Crystal record: TiTaHfRu3 (P3m1)

This crystal was modelled from TiTaNbRu3 (P3m1; itself made from NbRu by substitution) by replacing Nb by Hf.

Method
The DFT code relaxed the cell in r2SCAN, with the DFT code's soft PAW datasets, plane waves to 500 eV, Gaussian smearing of 0.1 eV. A copy was also relaxed with the hybrid HSE06.

Computing times, on virtual CPUs of a shared AMD EPYC server
Method | k-points | One run
r2SCAN | 10×10×7 | 73 s on 1 CPU
r2SCAN+SOC | 10×10×7 | 1.9 min on 2 CPUs
HSE06 | 8×8×6 | 57 s on 6 CPUs
One run is the wall time to compute the 6-atom cell from scratch, at fixed geometry with those k-points, plus any analysis of its bands, orbitals and charges, which differs between methods.

The plasma energy is the unscreened one, from the bands' slopes on the Fermi surface, which was sampled on a fine grid of its own, and not on the k-mesh. It is not the plasmon's energy, which is shifted by transitions between bands. Among metals that have been measured, Drude fits to optical data mostly come within 10% of such values for simple and noble metals. They are up to about 40% lower for transition metals and their compounds, and lower still for strongly correlated ones. The mean over directions is a root mean square. Spin-orbit coupling can matter with Hf and Ta: in tests on metals with 5d elements, it lowered the plasma energy by 5% typically and 17% at most. The resistivity is only the part that phonons cause in a perfect, ordered crystal, by the Boltzmann equation with harmonic phonons and no thermal expansion. In tests, half of 74 compounds measured 1.1 to 2 times r2SCAN's value, or 1.2 to 2.1 times PBEsol's, in part from their defects. A quarter measured more, carbides often several times as much, and a few about a third less than was computed. Spin-orbit coupling is left out, and can matter with Hf or Ta: in tests with Ta, W, Re, Ir and Pt, leaving it out put the resistivity 4 to 36% low. The mean over directions is the inverse of the mean conductivity, and is near a polycrystal's value. HSE06 tends to make a metal's bands too wide and its moments too large, so a GGA is often nearer to measurement.

Structure
The crystal is trigonal (P3m1). Its primitive cell in extended XYZ format, in Å:
6
Lattice="4.4538 0 0 -2.2269 3.8571 0 0 0 5.4686" pbc="T T T"
Ti 0 2.571 3.628
Hf 0 0 5.447
Ru 2.227 1.286 4.533
Ru 0 0 2.729
Ru 0 2.571 0.943
Ta 2.227 1.286 1.86

Stability
At 0 K, r2SCAN finds no imaginary vibration in a supercell of 192 atoms.

Properties
Property | r2SCAN | HSE06
Formation energy (eV/atom) | −0.680 | −0.820
Volume per atom (Å³) | 15.66 | 15.54
Resistivity from phonons at 300 K (mean over directions), in μΩ cm | 24.4 | n/a
Drude plasma energy (mean over directions), in eV | 4.09 | n/a

It has no band gap in r2SCAN, and the states at the Fermi level are mainly Ru d and Ti d. It has none in HSE06 either.